Relaxed structures: SiC

The amount of S in SiC was varied, by putting it in place of one C atom (site 6 of 7) in cells of 42 and 14 atoms. In each cell the atoms and the lattice relaxed.

SiC (R3m), relaxed in PBEsol+D3(BJ) (our DFT code):
{"group": "R3m", "cell": {"a": 3.062, "c": 52.561}, "sites": [["C", "3a", 0, 0, 0.0357], ["C", "3a", 0, 0, 0.131], ["C", "3a", 0, 0, 0.2739], ["C", "3a", 0, 0, 0.4168], ["C", "3a", 0, 0, 0.5595], ["C", "3a", 0, 0, 0.6548], ["C", "3a", 0, 0, 0.8453], ["Si", "3a", 0, 0, 0.0953], ["Si", "3a", 0, 0, 0.2381], ["Si", "3a", 0, 0, 0.381], ["Si", "3a", 0, 0, 0.5238], ["Si", "3a", 0, 0, 0.6191], ["Si", "3a", 0, 0, 0.8095], ["Si", "3a", 0, 0, 0]]}

SiC (R3m), relaxed in SOGGA11 (VASP):
{"group": "R3m", "cell": {"a": 3.07, "c": 52.724}, "sites": [["C", "3a", 0, 0, 0.0357], ["C", "3a", 0, 0, 0.131], ["C", "3a", 0, 0, 0.2739], ["C", "3a", 0, 0, 0.4168], ["C", "3a", 0, 0, 0.5595], ["C", "3a", 0, 0, 0.6548], ["C", "3a", 0, 0, 0.8453], ["Si", "3a", 0, 0, 0.0953], ["Si", "3a", 0, 0, 0.2381], ["Si", "3a", 0, 0, 0.381], ["Si", "3a", 0, 0, 0.5238], ["Si", "3a", 0, 0, 0.6191], ["Si", "3a", 0, 0, 0.8095], ["Si", "3a", 0, 0, 0]]}

S substituting for C (site 6 of 7) in SiC (R3m), 4.76% S, spin-polarized, relaxed in r2SCAN (our DFT code):
42
Lattice="0.0057 -5.3685 0.0063 -4.6578 2.6892 -0.0126 1.5167 -0.8757 -17.7687" pbc="T T T"
C -1.518 -4.416 -17.106
C -3.135 -1.839 -17.112
S -0.11 -1.725 -17.117
Si -1.539 -4.461 -15.203
Si -3.108 -1.798 -15.209
Si -0.003 -1.787 -14.938
C -3.085 -0.007 -14.563
C 0 -5.348 -14.531
C -1.57 -2.688 -14.537
Si -0.005 -5.346 -12.612
Si -1.574 -2.685 -12.619
Si -3.094 -0.002 -12.629
C -1.557 -4.465 -12.01
C -3.112 -1.781 -12.016
C -0.005 -1.785 -12.035
Si -3.113 -1.778 -10.117
Si -0.009 -1.783 -10.118
Si -1.566 0.903 -10.117
C -0.009 -3.571 -9.508
C -1.562 -0.886 -9.512
C -3.119 1.8 -9.521
Si -3.112 -3.568 -7.623
Si -0.01 -3.572 -7.617
Si -1.562 -0.886 -7.62
C -1.56 -2.676 -7.002
C -3.118 0.012 -7.009
C -0.012 0.006 -7.002
Si -1.559 -2.67 -5.119
Si -3.123 0.015 -5.123
Si -0.016 0.002 -5.119
C -3.115 -1.779 -4.5
C -0.018 -1.778 -4.472
C -1.566 0.905 -4.5
Si -3.111 -1.772 -2.62
Si -0.02 -1.777 -2.561
Si -1.57 0.897 -2.62
C 0.001 -5.328 -1.963
C -1.586 -2.698 -1.969
C -3.106 0.005 -1.997
Si -3.577 0.277 -0.22
Si -1.476 -2.862 -0.117
Si -4.461 -2.653 -0.123

S substituting for C (site 6 of 7) in SiC (R3m), 4.76% S, spin-polarized, relaxed in SOGGA11 (VASP):
42
Lattice="-0.0025 -5.3589 0.0074 -4.6373 2.6773 -0.0149 1.5032 -0.8679 -17.7126" pbc="T T T"
C -1.584 -4.439 -17.06
C -3.135 -1.771 -17.068
S -0.052 -1.757 -17.08
Si -1.546 -4.466 -15.155
Si -3.092 -1.789 -15.163
Si 0.004 -1.789 -14.877
C 0.001 -5.338 -14.495
C -1.563 -2.694 -14.502
C -3.067 -0.016 -14.51
Si -0.012 -5.333 -12.576
Si -1.574 -2.685 -12.584
Si -3.083 -0.007 -12.591
C -3.106 -1.781 -11.98
C -0.013 -1.779 -12.004
C -1.558 0.9 -11.98
Si -3.113 -1.776 -10.088
Si -0.02 -1.775 -10.093
Si -1.565 0.904 -10.088
C -0.023 -3.559 -9.48
C -1.566 -0.883 -9.487
C -3.114 1.796 -9.495
Si -0.027 -3.557 -7.595
Si -1.57 -0.88 -7.601
Si -3.118 1.799 -7.61
C -0.029 -5.342 -6.975
C -1.575 -2.666 -6.982
C -3.119 0.014 -6.988
Si -0.04 -5.337 -5.098
Si -1.585 -2.659 -5.105
Si -3.131 0.021 -5.11
C -3.132 -1.764 -4.481
C -0.046 -1.76 -4.471
C -1.586 0.914 -4.481
Si -3.108 -1.766 -2.604
Si -0.039 -1.764 -2.592
Si -1.572 0.894 -2.604
C -1.574 -2.683 -1.954
C -3.128 0.019 -1.968
C -0.014 -5.335 -1.947
Si -1.543 -2.941 -0.122
Si -4.411 -2.555 -0.129
Si -3.347 0.146 -0.142

S substituting for C (site 6 of 7) in SiC (R3m), 14.3% S, relaxed in r2SCAN (our DFT code):
14
Lattice="-3.0886 0 0 1.5443 -2.6748 0 1.5443 0.8916 18.9507" pbc="T T T"
S -1.544 -0.892 1.027
Si -1.544 -0.892 3.238
C 0 -1.783 3.841
Si 0 -1.783 5.748
C -1.544 -0.892 6.369
Si -1.544 -0.892 8.27
C 0 0 8.884
Si 0 0 10.783
C 0 -1.783 11.399
Si 0 -1.783 13.298
C 1.544 -0.892 13.909
Si 1.544 -0.892 15.818
C 0 -1.783 16.417
Si 0 -1.783 18.367

S substituting for C (site 6 of 7) in SiC (R3m), 14.3% S, relaxed in PBEsol (VASP):
14
Lattice="-3.0895 0 0 1.5447 -2.6756 0 1.5447 0.8919 18.9242" pbc="T T T"
S -1.545 -0.892 1.007
Si -1.545 -0.892 3.233
C 0 -1.784 3.826
Si 0 -1.784 5.74
C -1.545 -0.892 6.356
Si -1.545 -0.892 8.257
C 0 0 8.871
Si 0 0 10.769
C 0 -1.784 11.387
Si 0 -1.784 13.282
C 1.545 -0.892 13.897
Si 1.545 -0.892 15.802
C 0 -1.784 16.402
Si 0 -1.784 18.346

S substituting for C (site 6 of 7) in SiC (R3m), 14.3% S, relaxed in PBEsol+D3(BJ) (our DFT code):
14
Lattice="-3.0683 0 0 1.5341 -2.6572 0 1.5341 0.8857 18.7886" pbc="T T T"
S -1.534 -0.886 0.992
Si -1.534 -0.886 3.205
C 0 -1.771 3.793
Si 0 -1.771 5.696
C -1.534 -0.886 6.307
Si -1.534 -0.886 8.197
C 0 0 8.807
Si 0 0 10.692
C 0 -1.771 11.307
Si 0 -1.771 13.19
C 1.534 -0.886 13.802
Si 1.534 -0.886 15.694
C 0 -1.771 16.292
Si 0 -1.771 18.217

S substituting for C (site 6 of 7) in SiC (R3m), 14.3% S, relaxed in SOGGA11 (VASP):
14
Lattice="-3.0811 0 0 1.5406 -2.6683 0 1.5406 0.8894 18.8659" pbc="T T T"
S -1.541 -0.889 1.008
Si -1.541 -0.889 3.224
C 0 -1.779 3.815
Si 0 -1.779 5.723
C -1.541 -0.889 6.337
Si -1.541 -0.889 8.231
C 0 0 8.843
Si 0 0 10.733
C 0 -1.779 11.349
Si 0 -1.779 13.237
C 1.541 -0.889 13.851
Si 1.541 -0.889 15.749
C 0 -1.779 16.354
Si 0 -1.779 18.298

S substituting for C (site 6 of 7) in SiC (R3m), 14.3% S, relaxed in r2SCAN+D4 (our DFT code):
14
Lattice="-3.0808 0 0 1.5404 -2.6681 0 1.5404 0.8894 18.9023" pbc="T T T"
S -1.54 -0.889 1.022
Si -1.54 -0.889 3.227
C 0 -1.779 3.829
Si 0 -1.779 5.732
C -1.54 -0.889 6.352
Si -1.54 -0.889 8.248
C 0 0 8.861
Si 0 0 10.756
C 0 -1.779 11.37
Si 0 -1.779 13.265
C 1.54 -0.889 13.875
Si 1.54 -0.889 15.779
C 0 -1.779 16.377
Si 0 -1.779 18.322

S substituting for C (site 6 of 7) in SiC (R3m), 14.3% S, relaxed in HSE06 (our DFT code):
14
Lattice="-3.0799 0 0 1.54 -2.6673 0 1.54 0.8891 18.9455" pbc="T T T"
S -1.54 -0.889 1.036
Si -1.54 -0.889 3.24
C 0 -1.778 3.847
Si 0 -1.778 5.749
C -1.54 -0.889 6.371
Si -1.54 -0.889 8.269
C 0 0 8.883
Si 0 0 10.78
C 0 -1.778 11.394
Si 0 -1.778 13.292
C 1.54 -0.889 13.901
Si 1.54 -0.889 15.807
C 0 -1.778 16.411
Si 0 -1.778 18.349
